Relaxed structures: ScSbO4

In ScSbO4, one Sb atom in 4 was replaced by Ge or Sn. All runs used one cell of 24 atoms, in which the atoms and the lattice relaxed.

Ge substituting for Sb in ScSbO4 (I41md), 1 in 4, spin-polarized, relaxed in r2SCAN (VASP):
24
Lattice="0 0 -6.3459 0 6.6349 0 6.6525 0 0" pbc="T T T"
O 0 1.249 -6.228
O 0 5.386 -6.228
O 2.003 0 -4.913
O 4.65 0 -4.913
Ge 0 0 -4.844
Sc 3.326 3.317 -4.771
O 1.298 3.317 -4.745
O 5.354 3.317 -4.745
O 0 1.268 -3.365
O 0 5.367 -3.365
Sb 0 3.317 -3.302
Sc 3.326 0 -3.205
O 3.326 2.028 -3.135
O 3.326 4.607 -3.135
O 1.283 3.317 -1.737
Sb 3.326 3.317 -1.693
O 5.369 3.317 -1.737
Sc 0 0 -1.617
O 2.034 0 -1.532
O 4.619 0 -1.532
O 3.326 2.038 -0.152
O 3.326 4.596 -0.152
Sb 3.326 0 -0.076
Sc 0 3.317 -0.008

Ge substituting for Sb in ScSbO4 (I41md), 1 in 4, spin-polarized, relaxed in PBEsol (Quantum ESPRESSO):
24
Lattice="0 0 -6.3428 0 6.6313 0 6.6587 0 0" pbc="T T T"
O 0 1.256 -6.237
O 0 5.376 -6.237
Ge 0 0 -4.86
O 2.009 0 -4.891
O 4.65 0 -4.891
O 1.306 3.316 -4.757
Sc 3.329 3.316 -4.767
O 5.353 3.316 -4.757
O 0 1.256 -3.354
O 0 5.375 -3.354
Sb 0 3.316 -3.303
Sc 3.329 0 -3.203
O 3.329 2.023 -3.15
O 3.329 4.608 -3.15
O 1.279 3.316 -1.722
Sb 3.329 3.316 -1.694
O 5.379 3.316 -1.722
Sc 0 0 -1.596
O 2.034 0 -1.549
O 4.625 0 -1.549
Sb 3.329 0 -0.075
O 3.329 2.045 -0.135
O 3.329 4.586 -0.135
Sc 0 3.316 -0.007

Sn substituting for Sb in ScSbO4 (I41md), 1 in 4, spin-polarized, relaxed in r2SCAN (VASP):
24
Lattice="0 0 -6.4062 0 6.7053 0 6.7225 0 0" pbc="T T T"
O 2.093 0 -4.973
O 4.629 0 -4.973
Sn 0 0 -4.886
O 1.3 3.353 -4.76
Sc 3.361 3.353 -4.812
O 5.422 3.353 -4.76
O 0 1.343 -3.294
Sb 0 3.353 -3.288
O 0 5.362 -3.294
Sc 3.361 0 -3.237
O 3.361 2.054 -3.16
O 3.361 4.651 -3.16
O 1.316 3.353 -1.74
Sb 3.361 3.353 -1.705
O 5.406 3.353 -1.74
Sc 0 0 -1.625
O 2.064 0 -1.558
O 4.658 0 -1.558
O 3.361 2.061 -0.157
O 3.361 4.644 -0.157
Sb 3.361 0 -0.099
O 0 1.319 -0.024
Sc 0 3.353 -0.009
O 0 5.386 -0.024

Sn substituting for Sb in ScSbO4 (I41md), 1 in 4, spin-polarized, relaxed in PBEsol (Quantum ESPRESSO):
24
Lattice="0 0 -6.4 0 6.7018 0 6.7277 0 0" pbc="T T T"
Sn 0 0 -4.897
O 2.099 0 -4.949
O 4.628 0 -4.949
O 1.309 3.351 -4.769
Sc 3.364 3.351 -4.806
O 5.419 3.351 -4.769
O 0 1.33 -3.281
Sb 0 3.351 -3.29
O 0 5.371 -3.281
Sc 3.364 0 -3.231
O 3.364 2.051 -3.175
O 3.364 4.651 -3.175
O 1.312 3.351 -1.724
Sb 3.364 3.351 -1.706
O 5.416 3.351 -1.724
Sc 0 0 -1.602
O 2.066 0 -1.577
O 4.662 0 -1.577
Sb 3.364 0 -0.101
O 3.364 2.068 -0.14
O 3.364 4.634 -0.14
O 0 1.327 -0.033
Sc 0 3.351 -0.005
O 0 5.375 -0.033
